Relaxed structures: InGaSe2

The crystal structure of InGaSe2 was changed from P3m1 to P4/ncc or I4cm. The composition was held, and the atoms and the lattice relaxed within each structure's symmetry.

InGaSe2 (P3m1), relaxed in rev-vdW-DF2 (Quantum ESPRESSO):
{"group": "P3m1", "cell": {"a": 3.914, "c": 32.952}, "sites": [["Ga", "1a", 0, 0, 0.0398], ["Ga", "1a", 0, 0, 0.4648], ["Ga", "1a", 0, 0, 0.5393], ["Ga", "1c", "2/3", "1/3", 0.7889], ["In", "1a", 0, 0, 0.96], ["In", "1c", "2/3", "1/3", 0.2101], ["In", "1c", "2/3", "1/3", 0.2948], ["In", "1c", "2/3", "1/3", 0.7092], ["Se", "1b", "1/3", "2/3", 0.1692], ["Se", "1b", "1/3", "2/3", 0.3356], ["Se", "1b", "1/3", "2/3", 0.6684], ["Se", "1b", "1/3", "2/3", 0.8228], ["Se", "1c", "2/3", "1/3", 0.0737], ["Se", "1c", "2/3", "1/3", 0.4313], ["Se", "1c", "2/3", "1/3", 0.5728], ["Se", "1c", "2/3", "1/3", 0.9193]]}

InGaSe2 (P3m1), relaxed in LDA (SIESTA):
{"group": "P3m1", "cell": {"a": 3.864, "c": 31.619}, "sites": [["Ga", "1a", 0, 0, 0.0408], ["Ga", "1a", 0, 0, 0.464], ["Ga", "1a", 0, 0, 0.5402], ["Ga", "1c", "2/3", "1/3", 0.79], ["In", "1a", 0, 0, 0.9592], ["In", "1c", "2/3", "1/3", 0.2091], ["In", "1c", "2/3", "1/3", 0.2958], ["In", "1c", "2/3", "1/3", 0.7084], ["Se", "1b", "1/3", "2/3", 0.166], ["Se", "1b", "1/3", "2/3", 0.3387], ["Se", "1b", "1/3", "2/3", 0.6654], ["Se", "1b", "1/3", "2/3", 0.8256], ["Se", "1c", "2/3", "1/3", 0.0765], ["Se", "1c", "2/3", "1/3", 0.4285], ["Se", "1c", "2/3", "1/3", 0.5755], ["Se", "1c", "2/3", "1/3", 0.9163]]}

InGaSe2 (P4/ncc), relaxed in rev-vdW-DF2 (Quantum ESPRESSO):
{"group": "P4/ncc", "origin": 2, "cell": {"a": 8.189, "c": 6.163}, "sites": [["Ga", "4b", 0.25, 0.75, 0], ["In", "4c", 0.25, 0.25, 0.2134], ["Se", "8f", 0.0874, 0.5874, 0.75]]}

InGaSe2 (I4cm), relaxed in rev-vdW-DF2 (Quantum ESPRESSO):
{"group": "I4cm", "cell": {"a": 8.213, "c": 6.141}, "sites": [["Ga", "4b", 0, 0.5, 0.2257], ["In", "4a", 0, 0, 0.474], ["Se", "8c", 0.1623, 0.3377, 0.9757]]}

InGaSe2 (I4cm), relaxed in LDA (SIESTA):
{"group": "I4cm", "cell": {"a": 8.045, "c": 6.01}, "sites": [["Ga", "4b", 0, 0.5, 0.2253], ["In", "4a", 0, 0, 0.475], ["Se", "8c", 0.1669, 0.3331, 0.9753]]}
